Relaxed structures: TaAl3

Superlattices of TaAl3 and NbAl3 were built with (001) interfaces. Each has n planes of Ta and then n of Nb, and n was varied. Each stands free: its atoms and lattice relaxed, so the two kinds of layer share one in-plane lattice. The two pure crystals are given unstrained, in the same structure.

TaAl3 (I4/mmm), relaxed in r2SCAN (our DFT code):
{"group": "I4/mmm", "cell": {"a": 3.836, "c": 8.505}, "sites": [["Al", "2b", 0, 0, 0.5], ["Al", "4d", 0, 0.5, 0.25], ["Ta", "2a", 0, 0, 0]]}

TaAl3 (I4/mmm), relaxed in MS-PBEl (VASP):
{"group": "I4/mmm", "cell": {"a": 3.849, "c": 8.531}, "sites": [["Al", "2b", 0, 0, 0.5], ["Al", "4d", 0, 0.5, 0.25], ["Ta", "2a", 0, 0, 0]]}

TaAl3 (I4/mmm), relaxed in HSE06 (our DFT code):
{"group": "I4/mmm", "cell": {"a": 3.835, "c": 8.528}, "sites": [["Al", "2b", 0, 0, 0.5], ["Al", "4d", 0, 0.5, 0.25], ["Ta", "2a", 0, 0, 0]]}

TaNbAl6 (P4/mmm), 1 + 1 superlattice, relaxed in r2SCAN (our DFT code):
{"group": "P4/mmm", "cell": {"a": 3.835, "c": 8.541}, "sites": [["Al", "1b", 0, 0, 0.5], ["Al", "1c", 0.5, 0.5, 0], ["Al", "4i", 0, 0.5, 0.2509], ["Nb", "1a", 0, 0, 0], ["Ta", "1d", 0.5, 0.5, 0.5]]}

TaNbAl6 (P4/mmm), 1 + 1 superlattice, relaxed in PBEsol (our DFT code):
{"group": "P4/mmm", "cell": {"a": 3.826, "c": 8.535}, "sites": [["Al", "1b", 0, 0, 0.5], ["Al", "1c", 0.5, 0.5, 0], ["Al", "4i", 0, 0.5, 0.2507], ["Nb", "1a", 0, 0, 0], ["Ta", "1d", 0.5, 0.5, 0.5]]}

TaNbAl6 (P4/mmm), 1 + 1 superlattice, relaxed in MS-PBEl (VASP):
{"group": "P4/mmm", "cell": {"a": 3.848, "c": 8.573}, "sites": [["Al", "1b", 0, 0, 0.5], ["Al", "1c", 0.5, 0.5, 0], ["Al", "4i", 0, 0.5, 0.251], ["Nb", "1a", 0, 0, 0], ["Ta", "1d", 0.5, 0.5, 0.5]]}

TaNbAl6 (P4/mmm), 1 + 1 superlattice, relaxed in HSE06 (our DFT code):
{"group": "P4/mmm", "cell": {"a": 3.831, "c": 8.557}, "sites": [["Al", "1b", 0, 0, 0.5], ["Al", "1c", 0.5, 0.5, 0], ["Al", "4i", 0, 0.5, 0.2505], ["Nb", "1a", 0, 0, 0], ["Ta", "1d", 0.5, 0.5, 0.5]]}

TaNbAl6 (P4/nmm), 2 + 2 superlattice, relaxed in PBEsol (our DFT code):
{"group": "P4/nmm", "origin": 2, "cell": {"a": 3.826, "c": 17.072}, "sites": [["Al", "2a", 0.25, 0.75, 0], ["Al", "2b", 0.25, 0.75, 0.5], ["Al", "2c", 0.25, 0.25, 0.3749], ["Al", "2c", 0.25, 0.25, 0.8752], ["Al", "4f", 0.25, 0.75, 0.2507], ["Nb", "2c", 0.25, 0.25, 0.1255], ["Ta", "2c", 0.25, 0.25, 0.6245]]}

TaNbAl6 (P4/nmm), 2 + 2 superlattice, relaxed in MS-PBEl (VASP):
{"group": "P4/nmm", "origin": 2, "cell": {"a": 3.848, "c": 17.146}, "sites": [["Al", "2a", 0.25, 0.75, 0], ["Al", "2b", 0.25, 0.75, 0.5], ["Al", "2c", 0.25, 0.25, 0.375], ["Al", "2c", 0.25, 0.25, 0.875], ["Al", "4f", 0.25, 0.75, 0.251], ["Nb", "2c", 0.25, 0.25, 0.1256], ["Ta", "2c", 0.25, 0.25, 0.6244]]}

TaNbAl6 (P4/nmm), 2 + 2 superlattice, relaxed in HSE06 (our DFT code):
{"group": "P4/nmm", "origin": 2, "cell": {"a": 3.831, "c": 17.115}, "sites": [["Al", "2a", 0.25, 0.75, 0], ["Al", "2b", 0.25, 0.75, 0.5], ["Al", "2c", 0.25, 0.25, 0.3747], ["Al", "2c", 0.25, 0.25, 0.8753], ["Al", "4f", 0.25, 0.75, 0.2506], ["Nb", "2c", 0.25, 0.25, 0.1254], ["Ta", "2c", 0.25, 0.25, 0.6246]]}

NbAl3 (I4/mmm), relaxed in r2SCAN (our DFT code):
{"group": "I4/mmm", "cell": {"a": 3.834, "c": 8.577}, "sites": [["Al", "2b", 0, 0, 0.5], ["Al", "4d", 0, 0.5, 0.25], ["Nb", "2a", 0, 0, 0]]}

NbAl3 (I4/mmm), relaxed in MS-PBEl (VASP):
{"group": "I4/mmm", "cell": {"a": 3.847, "c": 8.614}, "sites": [["Al", "2b", 0, 0, 0.5], ["Al", "4d", 0, 0.5, 0.25], ["Nb", "2a", 0, 0, 0]]}

NbAl3 (I4/mmm), relaxed in HSE06 (our DFT code):
{"group": "I4/mmm", "cell": {"a": 3.828, "c": 8.586}, "sites": [["Al", "2b", 0, 0, 0.5], ["Al", "4d", 0, 0.5, 0.25], ["Nb", "2a", 0, 0, 0]]}
